Relaxed structures: NiH

In NiH, every H atom was replaced by Cl or I. Each began in the structure of NiH, and the atoms and the lattice relaxed within its symmetry.

NiH (Fm-3m), relaxed in LDA (CP2K):
{"group": "Fm-3m", "cell": {"a": 3.635}, "sites": [["H", "4b", 0, 0, 0.5], ["Ni", "4a", 0, 0, 0]]}

NiCl (Fm-3m), spin-polarized, unstable to distortion according to a learned potential, relaxed in PBEsol (our DFT code):
{"group": "Fm-3m", "cell": {"a": 4.852}, "sites": [["Cl", "4b", 0, 0, 0.5], ["Ni", "4a", 0, 0, 0]]}

NiCl (Fm-3m), spin-polarized, unstable to distortion according to a learned potential, relaxed in PBE (GPAW):
{"group": "Fm-3m", "cell": {"a": 4.984}, "sites": [["Cl", "4b", 0, 0, 0.5], ["Ni", "4a", 0, 0, 0]]}

NiCl (Fm-3m), spin-polarized, unstable to distortion according to a learned potential, relaxed in r2SCAN (our DFT code):
{"group": "Fm-3m", "cell": {"a": 4.948}, "sites": [["Cl", "4b", 0, 0, 0.5], ["Ni", "4a", 0, 0, 0]]}

NiCl (Fm-3m), spin-polarized, unstable to distortion according to a learned potential, relaxed in LDA (CP2K) (doubtful):
{"group": "Fm-3m", "cell": {"a": 4.737}, "sites": [["Cl", "4b", 0, 0, 0.5], ["Ni", "4a", 0, 0, 0]]}

NiI (Fm-3m), relaxed in PBEsol (our DFT code) (doubtful):
{"group": "Fm-3m", "cell": {"a": 5.338}, "sites": [["I", "4b", 0, 0, 0.5], ["Ni", "4a", 0, 0, 0]]}

NiI (Fm-3m), relaxed in PBE (GPAW):
{"group": "Fm-3m", "cell": {"a": 5.475}, "sites": [["I", "4b", 0, 0, 0.5], ["Ni", "4a", 0, 0, 0]]}

NiI (Fm-3m), relaxed in r2SCAN (our DFT code):
{"group": "Fm-3m", "cell": {"a": 5.44}, "sites": [["I", "4b", 0, 0, 0.5], ["Ni", "4a", 0, 0, 0]]}

NiI (Fm-3m), relaxed in LDA (CP2K):
{"group": "Fm-3m", "cell": {"a": 5.331}, "sites": [["I", "4b", 0, 0, 0.5], ["Ni", "4a", 0, 0, 0]]}
